Relaxed structures: Zn2SeTe

In Zn2SeTe, one Zn atom in 18 (next to 1 Se and 3 Te) was replaced by Ga, In or Sb. All runs used one cell of 36 atoms, in which the atoms and the lattice relaxed.

Zn2SeTe (P3m1), relaxed in r2SCAN+D4:
{"group": "P3m1", "cell": {"a": 4.145, "c": 6.811}, "sites": [["Se", "1b", "1/3", "2/3", 0.3759], ["Te", "1a", 0, 0, 0.8722], ["Zn", "1a", 0, 0, 0.4851], ["Zn", "1b", "1/3", "2/3", 0.0169]]}

Ga substituting for Zn (next to 1 Se and 3 Te) in Zn2SeTe (P3m1), 1 in 18, relaxed in r2SCAN:
{"group": "R3m", "cell": {"a": 12.529, "c": 20.581}, "sites": [["Ga", "3a", 0, 0, 0.05], ["Se", "3a", 0, 0, 0.2635], ["Se", "3a", 0, 0, 0.5968], ["Se", "3a", 0, 0, 0.9264], ["Se", "18c", 0.0002, 0.333, 0.5969], ["Te", "9b", 0.2195, 0.439, 0.7661], ["Te", "9b", 0.2221, 0.111, 0.7643], ["Te", "9b", 0.2222, 0.1111, 0.4315], ["Zn", "3a", 0, 0, 0.3832], ["Zn", "3a", 0, 0, 0.7162], ["Zn", "9b", 0.2212, 0.4424, 0.5598], ["Zn", "9b", 0.2217, 0.4435, 0.8958], ["Zn", "9b", 0.2217, 0.1109, 0.561], ["Zn", "18c", 0.0007, 0.3323, 0.3828]]}

Ga substituting for Zn (next to 1 Se and 3 Te) in Zn2SeTe (P3m1), 1 in 18, relaxed in PBEsol:
{"group": "R3m", "cell": {"a": 12.457, "c": 20.379}, "sites": [["Ga", "3a", 0, 0, 0.0517], ["Se", "3a", 0, 0, 0.2627], ["Se", "3a", 0, 0, 0.5963], ["Se", "3a", 0, 0, 0.9285], ["Se", "18c", 0.0005, 0.3334, 0.2629], ["Te", "9b", 0.219, 0.438, 0.7655], ["Te", "9b", 0.2214, 0.1107, 0.7649], ["Te", "9b", 0.2219, 0.111, 0.4313], ["Zn", "3a", 0, 0, 0.3827], ["Zn", "3a", 0, 0, 0.7159], ["Zn", "9b", 0.2211, 0.4423, 0.5612], ["Zn", "9b", 0.2218, 0.1109, 0.5612], ["Zn", "9b", 0.222, 0.444, 0.896], ["Zn", "18c", 0.0014, 0.3319, 0.3824]]}

Ga substituting for Zn (next to 1 Se and 3 Te) in Zn2SeTe (P3m1), 1 in 18, relaxed in r2SCAN+D4:
{"group": "R3m", "cell": {"a": 12.473, "c": 20.502}, "sites": [["Ga", "3a", 0, 0, 0.05], ["Se", "3a", 0, 0, 0.2635], ["Se", "3a", 0, 0, 0.5968], ["Se", "3a", 0, 0, 0.9263], ["Se", "18c", 0.0002, 0.333, 0.5969], ["Te", "9b", 0.2195, 0.439, 0.7663], ["Te", "9b", 0.2221, 0.111, 0.7644], ["Te", "9b", 0.2222, 0.1111, 0.4316], ["Zn", "3a", 0, 0, 0.3832], ["Zn", "3a", 0, 0, 0.7161], ["Zn", "9b", 0.2212, 0.4424, 0.5598], ["Zn", "9b", 0.2217, 0.4435, 0.8959], ["Zn", "9b", 0.2218, 0.1109, 0.561], ["Zn", "18c", 0.0006, 0.3322, 0.3827]]}

In substituting for Zn (next to 1 Se and 3 Te) in Zn2SeTe (P3m1), 1 in 18, relaxed in r2SCAN:
{"group": "R3m", "cell": {"a": 12.593, "c": 20.626}, "sites": [["In", "3a", 0, 0, 0.0508], ["Se", "3a", 0, 0, 0.2633], ["Se", "3a", 0, 0, 0.5962], ["Se", "3a", 0, 0, 0.9212], ["Se", "18c", 0.0004, 0.3328, 0.5968], ["Te", "9b", 0.2141, 0.4281, 0.7685], ["Te", "9b", 0.2221, 0.111, 0.7636], ["Te", "9b", 0.2222, 0.4443, 0.0978], ["Zn", "3a", 0, 0, 0.3832], ["Zn", "3a", 0, 0, 0.7157], ["Zn", "9b", 0.2204, 0.4408, 0.5591], ["Zn", "9b", 0.2214, 0.4429, 0.898], ["Zn", "9b", 0.2218, 0.1109, 0.5612], ["Zn", "18c", 0.0016, 0.3369, 0.049]]}

In substituting for Zn (next to 1 Se and 3 Te) in Zn2SeTe (P3m1), 1 in 18, relaxed in PBEsol:
{"group": "R3m", "cell": {"a": 12.503, "c": 20.47}, "sites": [["In", "3a", 0, 0, 0.0515], ["Se", "3a", 0, 0, 0.263], ["Se", "3a", 0, 0, 0.596], ["Se", "3a", 0, 0, 0.9215], ["Se", "18c", 0.0003, 0.3326, 0.5965], ["Te", "9b", 0.2136, 0.4273, 0.7686], ["Te", "9b", 0.2219, 0.1109, 0.7638], ["Te", "9b", 0.2222, 0.1111, 0.4312], ["Zn", "3a", 0, 0, 0.383], ["Zn", "3a", 0, 0, 0.7157], ["Zn", "9b", 0.2204, 0.4409, 0.5595], ["Zn", "9b", 0.2215, 0.443, 0.898], ["Zn", "9b", 0.2218, 0.1109, 0.5612], ["Zn", "18c", 0.0018, 0.3372, 0.0489]]}

In substituting for Zn (next to 1 Se and 3 Te) in Zn2SeTe (P3m1), 1 in 18, relaxed in r2SCAN+D4:
{"group": "R3m", "cell": {"a": 12.541, "c": 20.538}, "sites": [["In", "3a", 0, 0, 0.051], ["Se", "3a", 0, 0, 0.2632], ["Se", "3a", 0, 0, 0.5961], ["Se", "3a", 0, 0, 0.9213], ["Se", "18c", 0.0004, 0.3327, 0.5967], ["Te", "9b", 0.214, 0.4279, 0.7686], ["Te", "9b", 0.222, 0.111, 0.7636], ["Te", "9b", 0.2222, 0.4444, 0.0979], ["Zn", "3a", 0, 0, 0.3831], ["Zn", "3a", 0, 0, 0.7156], ["Zn", "9b", 0.2204, 0.4408, 0.5592], ["Zn", "9b", 0.2215, 0.4429, 0.8981], ["Zn", "9b", 0.2218, 0.1109, 0.5612], ["Zn", "18c", 0.0016, 0.3369, 0.0489]]}

Sb substituting for Zn (next to 1 Se and 3 Te) in Zn2SeTe (P3m1), 1 in 18, relaxed in r2SCAN:
{"group": "R3m", "cell": {"a": 12.514, "c": 20.939}, "sites": [["Sb", "3a", 0, 0, 0.0358], ["Se", "3a", 0, 0, 0.2677], ["Se", "3a", 0, 0, 0.5972], ["Se", "3a", 0, 0, 0.9018], ["Se", "18c", 0.0032, 0.334, 0.5988], ["Te", "9b", 0.2163, 0.4325, 0.7737], ["Te", "9b", 0.2208, 0.4417, 0.4275], ["Te", "9b", 0.2215, 0.443, 0.0998], ["Zn", "3a", 0, 0, 0.386], ["Zn", "3a", 0, 0, 0.7159], ["Zn", "9b", 0.2192, 0.4384, 0.554], ["Zn", "9b", 0.2209, 0.4418, 0.901], ["Zn", "9b", 0.222, 0.4439, 0.2285], ["Zn", "18c", 0.0008, 0.332, 0.0498]]}

Sb substituting for Zn (next to 1 Se and 3 Te) in Zn2SeTe (P3m1), 1 in 18, relaxed in PBEsol:
{"group": "R3m", "cell": {"a": 12.424, "c": 20.775}, "sites": [["Sb", "3a", 0, 0, 0.0353], ["Se", "3a", 0, 0, 0.2676], ["Se", "3a", 0, 0, 0.5973], ["Se", "3a", 0, 0, 0.9009], ["Se", "18c", 0.0028, 0.3338, 0.5987], ["Te", "9b", 0.2163, 0.4325, 0.7735], ["Te", "9b", 0.2209, 0.4418, 0.4279], ["Te", "9b", 0.2215, 0.4431, 0.1], ["Zn", "3a", 0, 0, 0.386], ["Zn", "3a", 0, 0, 0.7163], ["Zn", "9b", 0.2189, 0.4378, 0.5545], ["Zn", "9b", 0.2211, 0.4421, 0.9009], ["Zn", "9b", 0.222, 0.4441, 0.2286], ["Zn", "18c", 0.001, 0.3322, 0.0497]]}

Sb substituting for Zn (next to 1 Se and 3 Te) in Zn2SeTe (P3m1), 1 in 18, relaxed in r2SCAN+D4:
{"group": "R3m", "cell": {"a": 12.455, "c": 20.864}, "sites": [["Sb", "3a", 0, 0, 0.0351], ["Se", "3a", 0, 0, 0.2679], ["Se", "3a", 0, 0, 0.5972], ["Se", "3a", 0, 0, 0.9011], ["Se", "18c", 0.0032, 0.3341, 0.5988], ["Te", "9b", 0.2165, 0.433, 0.7739], ["Te", "9b", 0.2208, 0.4415, 0.4274], ["Te", "9b", 0.2215, 0.443, 0.1], ["Zn", "3a", 0, 0, 0.3861], ["Zn", "3a", 0, 0, 0.7159], ["Zn", "9b", 0.2191, 0.4382, 0.5539], ["Zn", "9b", 0.221, 0.442, 0.9012], ["Zn", "9b", 0.2219, 0.4439, 0.2286], ["Zn", "18c", 0.0009, 0.3317, 0.0498]]}
